Relaxed structures: Si2P2O

One point defect at a time was put into Si2P2O: P vacancy; Cu interstitial. The perfect cell has 30 atoms. Its lattice was held, and the atoms relaxed.

A neutral P vacancy in Si2P2O (Cmc21), 30-atom cell, relaxed in PBE (GPAW):
29
Lattice="-5.0523 -3.1836 5.9124 5.0523 -3.1836 5.9124 0 6.3672 5.9124" pbc="T T T"
O 0.183 0.998 1.905
Si 1.589 -0.777 4.238
Si -1.539 -1.099 4.344
O 0.092 -1.484 4.559
O -0.082 4.881 4.743
P 3.455 -1.9 5.046
P -1.636 1.049 5.089
P 1.628 1.299 5.13
P -3.263 -2.212 5.294
Si 3.623 -2.25 7.323
Si -1.635 0.911 7.348
Si 1.505 1.101 7.375
Si -3.25 -2.743 7.648
O -0.092 1.425 7.805
P 1.836 -1.051 8.048
P -1.752 5.155 7.995
P -1.582 -1.265 8.107
P 3.136 2.468 8.057
Si -3.569 2.151 10.208
Si 1.608 -1.017 10.306
Si 3.447 2.315 10.292
Si -1.484 -1.011 10.355
O 0.069 -1.518 10.771
P -1.677 1.183 10.877
P 1.623 1.153 10.94
Si -1.69 1.407 13.134
Si 1.426 1.014 13.197
O -0.075 1.659 13.602
P 1.509 -1.183 13.864

A neutral Cu interstitial in Si2P2O (Cmc21), 30-atom cell, relaxed in PBE (GPAW):
31
Lattice="-5.0523 -3.1836 5.9124 5.0523 -3.1836 5.9124 0 6.3672 5.9124" pbc="T T T"
O -0.053 1.568 1.893
P -1.795 -1.06 2.177
P 1.689 -1.06 2.177
Si -1.613 -1.017 4.465
Si 1.507 -1.017 4.465
O -0.053 -1.551 4.815
O -0.053 4.788 4.877
P -3.504 -2.041 5.08
P 3.398 -2.041 5.08
P -1.692 1.159 5.074
P 1.586 1.159 5.074
Si -3.552 -2.076 7.347
Si 3.446 -2.076 7.347
Si -1.627 1.146 7.35
Si 1.521 1.146 7.35
Cu -0.053 3.982 7.562
O -0.053 1.819 7.703
P -1.658 -1.04 8.006
P 1.551 -1.04 8.006
P 3.451 2.068 8.039
Si -1.592 -1.012 10.282
Si 1.486 -1.012 10.282
Si -3.57 2.159 10.317
Si 3.464 2.159 10.317
O -0.053 -1.549 10.712
P -1.676 1.148 10.969
P 1.57 1.148 10.969
Si -1.565 1.033 13.237
Si 1.459 1.033 13.237
O -0.053 1.63 13.662
P 1.495 -1.116 13.951
